Crystal record: Na14Mn2O9 (P-3)

The starting structure is Materials Project mp-27569.

VASP relaxed the atoms and the lattice in PBE+U, with PBE PAW potentials (O, Na_pv, Mn_pv), a 520 eV cutoff, Gaussian smearing of 0.05 eV, U = 3.9 eV on Mn d and 4×4×3 k-points along the computed cell's own vectors. r2SCAN was run once at that geometry, with no U, from the same starting spins. The spins are collinear and spin–orbit coupling is left out, so no moment has an orbital part. An atom's moment is the part within a sphere round it, so the atoms' moments needn't add up to the cell's. In a test, such moments on V to Ni lay typically 0.2 to 0.4 μB from measured ordered moments. In a test, a search of spin orders like the one below ended with antiparallel spins for three in four known antiferromagnets, and with parallel ones for seven in eight ferromagnets.

Computing times, on virtual CPUs of a shared server
Method | k-points | Work | Runs | Total CPU time
PBE+U (VASP) | 4×4×3 | 1 cell of 25 atoms, relaxed | 3 | 46 min
r2SCAN (VASP) | 4×4×3 | 1 cell of 25 atoms, fixed geometry | 1 | 42 min
A total includes any relaxation, mostly from another method's geometry, and further runs for band edges, spin states, other properties or references, whose cells and meshes can differ.

The PBE+U formation energy is against the pure elements, each relaxed by the same method but with no U on Mn. It includes the fitted corrections of Wang et al. (2021) that the Materials Project uses: −0.687 eV for each O and −1.668 eV for each Mn. In a test on known compounds, such values lay typically 0.05 eV per atom from measured enthalpies, and over 0.18 in one case of ten. It doesn't show whether the crystal is stable against other compounds.

The crystal is trigonal (P-3). Its 25-atom cell in JSON:
{"lattice_angstrom": [[6.7361, 0.0, 0.0], [-3.368, 5.8336, 0.0], [0.0, 0.0, 9.4373]], "species": ["O", "O", "O", "O", "O", "O", "O", "O", "O", "Na", "Na", "Na", "Na", "Na", "Na", "Na", "Na", "Na", "Na", "Na", "Na", "Na", "Na", "Mn", "Mn"], "fractional": [[0.3333, 0.6667, 0.0384], [0.6667, 0.3333, 0.9616], [0.0, 0.0, 0.0], [0.9476, 0.6425, 0.6627], [0.3575, 0.3051, 0.6627], [0.6949, 0.0524, 0.6627], [0.0524, 0.3575, 0.3373], [0.6425, 0.6949, 0.3373], [0.3051, 0.9476, 0.3373], [0.0, 0.0, 0.252], [0.0, 0.0, 0.748], [0.0671, 0.3768, 0.5913], [0.6232, 0.6904, 0.5913], [0.3096, 0.9329, 0.5913], [0.9329, 0.6232, 0.4087], [0.3768, 0.3096, 0.4087], [0.6904, 0.0671, 0.4087], [0.68, 0.6389, 0.0914], [0.3611, 0.0411, 0.0914], [0.9589, 0.32, 0.0914], [0.32, 0.3611, 0.9086], [0.6389, 0.9589, 0.9086], [0.0411, 0.68, 0.9086], [0.3333, 0.6667, 0.2618], [0.6667, 0.3333, 0.7382]]}

Spin moments in μB, in the same order of atoms:
PBE+U: 0.03 0.03 0.00 0.04 0.04 0.04 0.04 0.04 0.04 0.00 0.00 0.00 0.00 0.00 0.00 0.00 0.00 0.00 0.00 0.00 0.00 0.00 0.00 4.51 4.51
r2SCAN: 0.06 0.06 0.00 0.06 0.06 0.06 0.06 0.06 0.06 0.00 0.00 0.00 0.00 0.00 0.00 0.00 0.00 0.00 0.00 0.00 0.00 0.00 0.00 4.38 4.38

Property | Method and value
Net spin moment of the 25-atom cell | PBE+U gives 10.00 μB, r2SCAN gives 9.99 μB
Formation energy | PBE+U gives −1.565 eV/atom
Volume | PBE+U gives 14.83 Å³ per atom

In PBE+U the state given has parallel spins, and a gap at the computed k-points. Its spins started with sizes of 5 μB on Mn. The crystal was first relaxed from a start with parallel spins, and one other pattern of signs was then tried at that geometry. The first state is the one given. The other had antiparallel spins that cancel, and lay within 1 meV per atom of Mn of it, above or below. So small a difference leaves the true order open. The relaxation kept the symmetry of the atoms and their starting spins. Any distortions of under 0.02 Å were then averaged out. The crystal started in the space group P3 and ended in P-3.

The measured lattice constant a is 6.669 Å (Brachtel and Hoppe, 1978), while PBE+U gives 6.736 Å. The measured lattice constant c is 9.353 Å (Brachtel and Hoppe, 1978), while PBE+U gives 9.437 Å.